Relaxed structures: In2Ga6N7As

One point defect at a time was put into In2Ga6N7As: N vacancy (site 4 of 7); In vacancy (site 1 of 2). The perfect cell has 48 atoms. Its lattice was held, and the atoms relaxed.

In2Ga6N7As (P3m1), relaxed in r2SCAN (VASP):
{"group": "P3m1", "cell": {"a": 3.363, "c": 22.3}, "sites": [["As", "1c", "2/3", "1/3", 0.165], ["Ga", "1b", "1/3", "2/3", 0.1091], ["Ga", "1b", "1/3", "2/3", 0.3889], ["Ga", "1b", "1/3", "2/3", 0.6149], ["Ga", "1c", "2/3", "1/3", 0.2755], ["Ga", "1c", "2/3", "1/3", 0.502], ["Ga", "1c", "2/3", "1/3", 0.9952], ["In", "1b", "1/3", "2/3", 0.872], ["In", "1c", "2/3", "1/3", 0.7387], ["N", "1b", "1/3", "2/3", 0.0227], ["N", "1b", "1/3", "2/3", 0.3001], ["N", "1b", "1/3", "2/3", 0.5266], ["N", "1b", "1/3", "2/3", 0.7759], ["N", "1c", "2/3", "1/3", 0.4134], ["N", "1c", "2/3", "1/3", 0.6402], ["N", "1c", "2/3", "1/3", 0.9096]]}

In2Ga6N7As (P3m1), relaxed in PBEsol (VASP):
{"group": "P3m1", "cell": {"a": 3.346, "c": 22.354}, "sites": [["As", "1c", "2/3", "1/3", 0.8344], ["Ga", "1b", "1/3", "2/3", 0.385], ["Ga", "1b", "1/3", "2/3", 0.6108], ["Ga", "1b", "1/3", "2/3", 0.8917], ["Ga", "1c", "2/3", "1/3", 0.0053], ["Ga", "1c", "2/3", "1/3", 0.4979], ["Ga", "1c", "2/3", "1/3", 0.7238], ["In", "1b", "1/3", "2/3", 0.1286], ["In", "1c", "2/3", "1/3", 0.2617], ["N", "1b", "1/3", "2/3", 0.2241], ["N", "1b", "1/3", "2/3", 0.4731], ["N", "1b", "1/3", "2/3", 0.6995], ["N", "1b", "1/3", "2/3", 0.9776], ["N", "1c", "2/3", "1/3", 0.0906], ["N", "1c", "2/3", "1/3", 0.3597], ["N", "1c", "2/3", "1/3", 0.5863]]}

A neutral N vacancy (site 4 of 7) in In2Ga6N7As (P3m1), 48-atom cell, spin-polarized, relaxed in r2SCAN (VASP):
{"group": "P31m", "cell": {"a": 5.825, "c": 22.3}, "sites": [["As", "1a", 0, 0, 0.8352], ["As", "2b", "1/3", "2/3", 0.8348], ["Ga", "1a", 0, 0, 0.0056], ["Ga", "1a", 0, 0, 0.4964], ["Ga", "1a", 0, 0, 0.7236], ["Ga", "2b", "1/3", "2/3", 0.007], ["Ga", "2b", "1/3", "2/3", 0.4955], ["Ga", "2b", "1/3", "2/3", 0.7236], ["Ga", "3c", 0, 0.3335, 0.6095], ["Ga", "3c", 0, 0.3341, 0.8917], ["Ga", "3c", 0, 0.3435, 0.3817], ["In", "1a", 0, 0, 0.2774], ["In", "2b", "1/3", "2/3", 0.26], ["In", "3c", 0, 0.329, 0.1308], ["N", "1a", 0, 0, 0.0907], ["N", "1a", 0, 0, 0.5851], ["N", "2b", "1/3", "2/3", 0.0928], ["N", "2b", "1/3", "2/3", 0.3583], ["N", "2b", "1/3", "2/3", 0.5844], ["N", "3c", 0, 0.3202, 0.2268], ["N", "3c", 0, 0.3312, 0.4707], ["N", "3c", 0, 0.3336, 0.6986], ["N", "3c", 0, 0.3342, 0.9781]]}

A neutral N vacancy (site 4 of 7) in In2Ga6N7As (P3m1), 48-atom cell, spin-polarized, relaxed in PBEsol (VASP):
{"group": "P31m", "cell": {"a": 5.796, "c": 22.354}, "sites": [["As", "1a", 0, 0, 0.8345], ["As", "2b", "1/3", "2/3", 0.8342], ["Ga", "1a", 0, 0, 0.0067], ["Ga", "1a", 0, 0, 0.4958], ["Ga", "1a", 0, 0, 0.7222], ["Ga", "2b", "1/3", "2/3", 0.0081], ["Ga", "2b", "1/3", "2/3", 0.4948], ["Ga", "2b", "1/3", "2/3", 0.7222], ["Ga", "3c", 0, 0.3335, 0.6087], ["Ga", "3c", 0, 0.334, 0.8932], ["Ga", "3c", 0, 0.3415, 0.3812], ["In", "1a", 0, 0, 0.2777], ["In", "2b", "1/3", "2/3", 0.2607], ["In", "3c", 0, 0.3291, 0.1318], ["N", "1a", 0, 0, 0.0912], ["N", "1a", 0, 0, 0.5845], ["N", "2b", "1/3", "2/3", 0.0933], ["N", "2b", "1/3", "2/3", 0.3583], ["N", "2b", "1/3", "2/3", 0.5837], ["N", "3c", 0, 0.3199, 0.2272], ["N", "3c", 0, 0.3311, 0.4702], ["N", "3c", 0, 0.3336, 0.6979], ["N", "3c", 0, 0.3341, 0.9789]]}

A neutral In vacancy (site 1 of 2) in In2Ga6N7As (P3m1), 48-atom cell, spin-polarized, relaxed in r2SCAN (VASP):
{"group": "P31m", "cell": {"a": 5.825, "c": 22.3}, "sites": [["As", "3c", 0, 0.6671, 0.8329], ["Ga", "1a", 0, 0, 0.3839], ["Ga", "1a", 0, 0, 0.6086], ["Ga", "1a", 0, 0, 0.892], ["Ga", "2b", "1/3", "2/3", 0.3851], ["Ga", "2b", "1/3", "2/3", 0.6085], ["Ga", "2b", "1/3", "2/3", 0.8916], ["Ga", "3c", 0, 0.6668, 0.7212], ["Ga", "3c", 0, 0.6671, 0.4966], ["Ga", "3c", 0, 0.6682, 0.0067], ["In", "2b", "1/3", "2/3", 0.1325], ["In", "3c", 0, 0.6735, 0.2613], ["N", "1a", 0, 0, 0.2275], ["N", "1a", 0, 0, 0.4738], ["N", "1a", 0, 0, 0.6984], ["N", "1a", 0, 0, 0.9771], ["N", "2b", "1/3", "2/3", 0.2271], ["N", "2b", "1/3", "2/3", 0.4746], ["N", "2b", "1/3", "2/3", 0.6984], ["N", "2b", "1/3", "2/3", 0.9762], ["N", "3c", 0, 0.6512, 0.0902], ["N", "3c", 0, 0.6643, 0.3621], ["N", "3c", 0, 0.6669, 0.5863]]}

A neutral In vacancy (site 1 of 2) in In2Ga6N7As (P3m1), 48-atom cell, spin-polarized, relaxed in PBEsol (VASP):
{"group": "P31m", "cell": {"a": 5.796, "c": 22.354}, "sites": [["As", "3c", 0, 0.6668, 0.8323], ["Ga", "1a", 0, 0, 0.3829], ["Ga", "1a", 0, 0, 0.6079], ["Ga", "1a", 0, 0, 0.894], ["Ga", "2b", "1/3", "2/3", 0.3846], ["Ga", "2b", "1/3", "2/3", 0.6077], ["Ga", "2b", "1/3", "2/3", 0.8939], ["Ga", "3c", 0, 0.6667, 0.7199], ["Ga", "3c", 0, 0.6673, 0.4958], ["Ga", "3c", 0, 0.6688, 0.0092], ["In", "2b", "1/3", "2/3", 0.1312], ["In", "3c", 0, 0.6716, 0.2612], ["N", "1a", 0, 0, 0.2286], ["N", "1a", 0, 0, 0.473], ["N", "1a", 0, 0, 0.6977], ["N", "1a", 0, 0, 0.978], ["N", "2b", "1/3", "2/3", 0.2263], ["N", "2b", "1/3", "2/3", 0.4741], ["N", "2b", "1/3", "2/3", 0.6976], ["N", "2b", "1/3", "2/3", 0.9775], ["N", "3c", 0, 0.6615, 0.0919], ["N", "3c", 0, 0.6639, 0.3618], ["N", "3c", 0, 0.667, 0.5857]]}
